Relaxed structures: Ca2MgCu4

Films of Ca2MgCu4 with (101) faces were cut to different thicknesses. Each has the bulk's composition, and bare surfaces. Indices refer to the conventional cell of the ordered crystal (I4/mcm). The in-plane lattice was held at the bulk's, and all atoms relaxed.

Ca2MgCu4 (I4/mcm), relaxed in PBEsol:
{"group": "I4/mcm", "cell": {"a": 7.424, "c": 10.141}, "sites": [["Ca", "8h", 0.1633, 0.3367, 0], ["Cu", "16l", 0.1461, 0.3539, 0.2951], ["Mg", "4a", 0, 0, 0.25]]}

The (101) surface of Ca2MgCu4 (I4/mcm), 6.0 Å film, relaxed in r2SCAN:
14
Lattice="7.3683 -0.0783 0 -3.5192 6.474 0 0 0 18.2725" pbc="T T F"
Cu 4.634 3.194 6.505
Ca 1.978 4.673 7.046
Cu 4.085 0.925 7.21
Mg -1.767 5.499 7.835
Cu 2.181 1.769 8.25
Ca -0.692 1.963 8.191
Cu 3.973 3.254 8.721
Cu 3.301 5.437 9.551
Cu 1.244 0.526 10.023
Ca 4.117 0.332 10.081
Mg 1.673 3.269 10.438
Cu -0.66 1.37 11.062
Ca -2.072 4.095 11.227
Cu 2.64 5.496 11.768

The (101) surface of Ca2MgCu4 (I4/mcm), 6.0 Å film, relaxed in PBEsol:
14
Lattice="7.2981 -0.0591 0 -3.4694 6.421 0 0 0 18.2725" pbc="T T F"
Cu 4.585 3.151 6.53
Ca 1.978 4.607 7.058
Cu 4.07 0.876 7.237
Mg -1.721 5.445 7.842
Cu 2.167 1.761 8.243
Ca -0.676 1.93 8.187
Cu 3.964 3.226 8.76
Cu 3.263 5.424 9.512
Cu 1.231 0.527 10.029
Ca 4.075 0.357 10.086
Mg 1.65 3.264 10.43
Cu -0.671 1.412 11.036
Ca -2.049 4.102 11.214
Cu 2.642 5.499 11.743

The (101) surface of Ca2MgCu4 (I4/mcm), 9.0 Å film, relaxed in r2SCAN:
21
Lattice="7.3683 -0.0783 0 -3.5192 6.474 0 0 0 21.2639" pbc="T T F"
Cu 4.727 3.22 6.444
Ca 1.861 4.572 7.041
Cu 3.956 0.996 7.196
Mg -1.805 5.498 7.789
Ca -0.739 1.844 8.129
Cu 2.082 1.747 8.381
Cu 3.932 3.192 8.621
Cu 3.235 5.336 9.472
Ca 4.076 0.314 10.084
Cu 1.125 0.426 10.073
Mg 1.656 3.285 10.632
Cu -0.622 1.477 11.191
Ca -2.102 4.032 11.18
Cu 2.729 5.64 11.792
Cu 0.508 5.253 12.643
Cu 0.098 2.941 12.883
Ca 1.504 0.494 13.135
Mg 5.232 1.263 13.474
Cu -1.443 4.246 14.068
Ca 2.697 4.069 14.223
Cu 0.161 5.968 14.82

The (101) surface of Ca2MgCu4 (I4/mcm), 9.0 Å film, relaxed in PBEsol:
21
Lattice="7.2981 -0.0591 0 -3.4694 6.421 0 0 0 21.2639" pbc="T T F"
Cu 4.7 3.193 6.465
Ca 1.877 4.521 7.07
Cu 3.949 0.97 7.222
Mg -1.752 5.447 7.817
Ca -0.714 1.815 8.143
Cu 2.074 1.736 8.395
Cu 3.929 3.169 8.654
Cu 3.211 5.324 9.467
Ca 4.049 0.329 10.088
Cu 1.139 0.416 10.103
Mg 1.651 3.271 10.632
Cu -0.632 1.482 11.161
Ca -2.071 4.012 11.176
Cu 2.735 5.611 11.797
Cu 0.495 5.236 12.61
Cu 0.097 2.926 12.869
Ca 1.472 0.499 13.121
Mg 5.167 1.283 13.447
Cu -1.458 4.224 14.042
Ca 2.65 4.056 14.194
Cu 0.155 5.929 14.799

The (101) surface of Ca2MgCu4 (I4/mcm), 12.0 Å film, relaxed in r2SCAN:
28
Lattice="7.3683 -0.0783 0 -3.5192 6.474 0 0 0 24.2554" pbc="T T F"
Cu 4.732 3.265 6.414
Ca 1.813 4.594 7
Cu 3.909 1.057 7.166
Mg -1.838 5.565 7.774
Ca -0.764 1.87 8.118
Cu 2.045 1.786 8.404
Cu 3.914 3.223 8.579
Cu 3.211 5.358 9.388
Ca 4.064 0.386 10.052
Cu 1.049 0.476 10.095
Mg 1.575 3.373 10.591
Ca -2.069 4.109 11.124
Cu -0.616 1.627 11.258
Cu 2.762 5.759 11.693
Cu 0.569 5.305 12.562
Cu 0.098 3.041 12.998
Ca 1.551 0.559 13.131
Mg 5.275 1.216 13.664
Cu -1.567 4.192 14.161
Ca 2.787 4.203 14.203
Cu 0.12 5.706 14.867
Cu 2.936 1.367 15.676
Cu 4.805 2.803 15.852
Ca 0.246 2.798 16.137
Mg -2.199 5.577 16.481
Cu 2.941 3.532 17.089
Ca 5.037 -0.005 17.255
Cu 2.118 1.325 17.841

The (101) surface of Ca2MgCu4 (I4/mcm), 12.0 Å film, relaxed in PBEsol:
28
Lattice="7.2981 -0.0591 0 -3.4694 6.421 0 0 0 24.2554" pbc="T T F"
Cu 4.713 3.243 6.445
Ca 1.846 4.549 7.036
Cu 3.921 1.036 7.208
Mg -1.771 5.512 7.816
Ca -0.728 1.851 8.154
Cu 2.052 1.78 8.424
Cu 3.923 3.206 8.624
Cu 3.194 5.348 9.398
Ca 4.045 0.409 10.079
Cu 1.074 0.468 10.125
Mg 1.594 3.351 10.615
Ca -2.036 4.08 11.136
Cu -0.613 1.624 11.247
Cu 2.77 5.722 11.713
Cu 0.557 5.275 12.543
Cu 0.112 3.01 13.008
Ca 1.535 0.555 13.119
Mg 5.203 1.225 13.64
Cu -1.575 4.167 14.13
Ca 2.752 4.167 14.177
Cu 0.133 5.649 14.857
Cu 2.873 1.37 15.631
Cu 4.744 2.796 15.831
Ca 0.227 2.784 16.102
Mg -2.2 5.543 16.44
Cu 2.875 3.54 17.048
Ca 4.951 0.026 17.219
Cu 2.083 1.333 17.81

The (101) surface of Ca2MgCu4 (I4/mcm), 15.0 Å film, relaxed in r2SCAN:
35
Lattice="7.3683 -0.0783 0 -3.5192 6.474 0 0 0 27.2468" pbc="T T F"
Cu 4.739 3.269 6.379
Ca 1.792 4.589 6.982
Cu 3.885 1.069 7.144
Mg -1.848 5.557 7.767
Ca -0.784 1.861 8.1
Cu 2.027 1.789 8.402
Cu 3.906 3.216 8.537
Cu 3.197 5.339 9.354
Ca 4.036 0.403 10.038
Cu 0.997 0.484 10.081
Mg 1.547 3.375 10.588
Ca -2.102 4.108 11.108
Cu -0.643 1.644 11.292
Cu 2.754 5.76 11.651
Cu 0.562 5.307 12.484
Cu 0.021 3.077 13.032
Ca 1.483 0.532 13.109
Mg 5.15 1.231 13.623
Ca 2.73 4.138 14.137
Cu -1.706 4.116 14.214
Cu 0.012 5.638 14.762
Cu 2.905 1.314 15.596
Cu 4.708 2.78 15.955
Ca 0.2 2.723 16.139
Mg -2.157 5.604 16.658
Cu 2.915 3.686 17.166
Ca 1.42 6.333 17.209
Cu 2.326 1.507 17.893
Cu 0.118 1.14 18.71
Cu 3.586 5.207 18.845
Ca 4.965 2.757 19.147
Mg 1.361 3.625 19.48
Cu 5.598 0.037 20.103
Ca -1.198 6.389 20.265
Cu -0.225 1.901 20.868

The (101) surface of Ca2MgCu4 (I4/mcm), 15.0 Å film, relaxed in PBEsol:
35
Lattice="7.2981 -0.0591 0 -3.4694 6.421 0 0 0 27.2468" pbc="T T F"
Cu 4.702 3.237 6.428
Ca 1.814 4.532 7.032
Cu 3.884 1.034 7.2
Mg -1.791 5.498 7.819
Ca -0.758 1.834 8.147
Cu 2.02 1.771 8.434
Cu 3.902 3.187 8.603
Cu 3.174 5.322 9.375
Ca 4.013 0.419 10.074
Cu 1.016 0.466 10.126
Mg 1.564 3.349 10.619
Ca -2.067 4.08 11.137
Cu -0.639 1.644 11.291
Cu 2.766 5.726 11.68
Cu 0.559 5.28 12.481
Cu 0.048 3.05 13.047
Ca 1.472 0.531 13.117
Mg 5.105 1.238 13.623
Ca 2.713 4.117 14.129
Cu -1.693 4.097 14.199
Cu 0.038 5.594 14.766
Cu 2.868 1.332 15.566
Cu 4.684 2.773 15.956
Ca 0.207 2.711 16.11
Mg -2.139 5.577 16.628
Cu 2.869 3.684 17.12
Ca 1.424 6.31 17.173
Cu 2.32 1.503 17.872
Cu 0.093 1.147 18.643
Cu 3.552 5.183 18.813
Ca 4.908 2.757 19.099
Mg 1.33 3.619 19.428
Cu 5.497 0.063 20.047
Ca -1.21 6.353 20.215
Cu -0.238 1.877 20.819
